Relaxed structures: Ni2GaAl

In Ni2GaAl, one Al atom in 8 was replaced by Zn or Pb. All runs used one cell of 32 atoms, in which the atoms and the lattice relaxed.

Zn substituting for Al in Ni2GaAl (Fm-3m), 1 in 8, relaxed in r2SCAN (VASP):
{"group": "Fm-3m", "cell": {"a": 11.471}, "sites": [["Al", "4a", 0, 0, 0], ["Al", "24d", 0, 0.25, 0.25], ["Ga", "8c", 0.25, 0.25, 0.25], ["Ga", "24e", 0, 0, 0.2508], ["Ni", "32f", 0.1248, 0.1248, 0.1248], ["Ni", "32f", 0.1261, 0.1261, 0.3739], ["Zn", "4b", 0, 0, 0.5]]}

Zn substituting for Al in Ni2GaAl (Fm-3m), 1 in 8, relaxed in PBEsol (VASP):
{"group": "Fm-3m", "cell": {"a": 11.462}, "sites": [["Al", "4a", 0, 0, 0], ["Al", "24d", 0, 0.25, 0.25], ["Ga", "8c", 0.25, 0.25, 0.25], ["Ga", "24e", 0, 0, 0.251], ["Ni", "32f", 0.1248, 0.1248, 0.1248], ["Ni", "32f", 0.126, 0.126, 0.374], ["Zn", "4b", 0, 0, 0.5]]}

Pb substituting for Al in Ni2GaAl (Fm-3m), 1 in 8, relaxed in r2SCAN (VASP):
{"group": "Fm-3m", "cell": {"a": 11.589}, "sites": [["Al", "4a", 0, 0, 0], ["Al", "24d", 0, 0.25, 0.25], ["Ga", "8c", 0.25, 0.25, 0.25], ["Ga", "24e", 0, 0, 0.244], ["Ni", "32f", 0.1252, 0.1252, 0.1252], ["Ni", "32f", 0.13, 0.13, 0.37], ["Pb", "4b", 0, 0, 0.5]]}

Pb substituting for Al in Ni2GaAl (Fm-3m), 1 in 8, relaxed in PBEsol (VASP):
{"group": "Fm-3m", "cell": {"a": 11.576}, "sites": [["Al", "4a", 0, 0, 0], ["Al", "24d", 0, 0.25, 0.25], ["Ga", "8c", 0.25, 0.25, 0.25], ["Ga", "24e", 0, 0, 0.2442], ["Ni", "32f", 0.1253, 0.1253, 0.1253], ["Ni", "32f", 0.1299, 0.1299, 0.3701], ["Pb", "4b", 0, 0, 0.5]]}
